Ba4PBiSe (I4mm)

Ba4PBiSe was derived from Ba4PBiO (I4mm) by replacing O by Se.

How was it computed?
The geometry is from HSE06 (VASP, 520 eV cutoff) under symmetry constraints. Values from r2SCAN (VASP) and the machine-learned potential MACE-MPA-0 follow a separate relaxation.

Computing times, on virtual CPUs of a shared Intel Xeon server
Method | k-points | One run
HSE06 (VASP) | 3×3×3 | not given
r2SCAN (VASP) | 5×5×5 | not given
SCAN (GPAW) | 5×5×5 | 22 min on 4 CPUs
TASK (GPAW) | 5×5×5 | 20 min on 2 CPUs
ωB97X (VASP) | 3×3×3 | not given
MACE-MPA-0 | n/a | under 1 s on 1 CPU
One run is the wall time to compute the 7-atom cell from scratch, at fixed geometry with those k-points, plus any analysis of its bands, orbitals and charges, which differs between methods. Semilocal runs correct the energies, forces and stresses of HSE06 (VASP) for a coarse k-mesh, and a single run's time leaves them out.

A machine-learned potential finds that this structure, once disturbed, distorts and gains at least 197 meV per atom. Spin-orbit coupling is left out of the properties listed below, though the crystal holds Bi. The formation energy's elemental references include orthorhombic P. The HSE06 k-mesh is coarse, which can put its gap about 0.05 eV off.

Where are the atoms?
The crystal is tetragonal (I4mm). Its primitive cell in POSCAR format:
Ba4PBiSe
1.0
0 -5.8876 0
-5.8876 0 0
2.9438 -2.9438 -8.86
Se P Ba Bi
1 1 4 1
Direct
0.1761 0.8239 0.6478
0.5388 0.4612 0.9224
0.9846 0.0154 0.0309
0.3592 0.6408 0.2815
0.6546 0.8454 0.6909
0.1546 0.3454 0.6909
0.7967 0.2033 0.4065

What is known of its stability?
At 0 K, MACE-MPA-0 finds it unstable, with imaginary vibration at the zone centre (down to 62i cm⁻¹).

What does the calculation predict?
Property | HSE06 | r2SCAN | MACE-MPA-0
Band gap (eV) | 0.77 | 0.67 | n/a
Formation energy (eV/atom) | −1.178 | −1.253 | −0.995
Volume per atom (Å³) | 43.87 | 44.05 | 44.62
Harmonic-mean electron mass (m_e) | 0.140 | 0.158 | n/a
Harmonic-mean hole mass (m_e) | 0.63 | 0.66 | n/a

ωB97X typically makes a semiconductor's gap 4.2 eV too wide. The hybrid ωB97X in the program VASP disagrees on the band gap, giving 4.40 eV. TASK in the program GPAW disagrees on the band gap, giving 1.52 eV.